VPd (Pmma)

VPd was modelled from VPt (Pmma) by replacing Pt by Pd.

How was it computed?
The geometry is from PBEsol (our DFT code, 420 eV cutoff) under symmetry constraints. Values from the machine-learned potential MACE-MPA-0 follow a separate relaxation.

Computing times, on virtual CPUs of a shared AMD EPYC server
Method | k-points | One run
PBEsol (our DFT code) | 8×14×8 | 39 s on 1 CPU
r2SCAN (our DFT code) | 8×14×8 | 58 s on 1 CPU
MS-B86bl (VASP) | 8×14×8 | not given
HSE06 (our DFT code) | 7×11×7 | 37 s on 4 CPUs
MACE-MPA-0 | n/a | under 1 s on 1 CPU
One run is the wall time to compute the 4-atom cell from scratch, at fixed geometry with those k-points, plus any analysis of its bands, orbitals and charges, which differs between methods.

PBEsol: This metal's shear constants change too much with the k-mesh or smearing to give. The plasma energy is the unscreened one, from the bands' slopes on the Fermi surface, which was sampled on a fine grid of its own, and not on the k-mesh. It is not the plasmon's energy, which is shifted by transitions between bands. Among metals that have been measured, Drude fits to optical data mostly come within 10% of such values for simple and noble metals. They are up to about 40% lower for transition metals and their compounds, and lower still for strongly correlated ones. The mean over directions is a root mean square. The resistivity is only the part that phonons cause in a perfect, ordered crystal, by the Boltzmann equation with harmonic phonons and no thermal expansion. In tests, half of 74 compounds measured 1.1 to 2 times r2SCAN's value, or 1.2 to 2.1 times PBEsol's, in part from their defects. A quarter measured more, carbides often several times as much, and a few about a third less than was computed. With a mean free path under about 3 nm a real metal's resistivity begins to saturate. That is left out, and may be why PBEsol puts titanium's and vanadium's about 25% high. The mean over directions is the inverse of the mean conductivity, and is near a polycrystal's value.

Where are the atoms?
data_VPd
_symmetry_space_group_name_H-M 'Pmma'
_symmetry_Int_Tables_number 51
_cell_length_a 4.324
_cell_length_b 2.65
_cell_length_c 4.763
_cell_angle_alpha 90
_cell_angle_beta 90
_cell_angle_gamma 90
loop_
_atom_site_label
_atom_site_fract_x
_atom_site_fract_y
_atom_site_fract_z
V1 0.75 0 0.1681
Pd1 0.25 0.5 0.3257

What is known of its stability?
At 0 K, PBEsol finds no imaginary vibration in a supercell of 180 atoms, though r2SCAN in our DFT code finds an imaginary vibration in a supercell of 180 atoms, which may only come from too few k-points.

What does the calculation predict?
Property | PBEsol | MACE-MPA-0
Formation energy (eV/atom) | −0.198 | −0.171
Volume per atom (Å³) | 13.64 | 14.27
Resistivity from phonons at 300 K (mean over directions), in μΩ cm | 29.2 | n/a
Drude plasma energy (mean over directions), in eV | 4.90 | n/a

It has no band gap in PBEsol, and the states at the Fermi level are mainly V d. It has none in HSE06 either.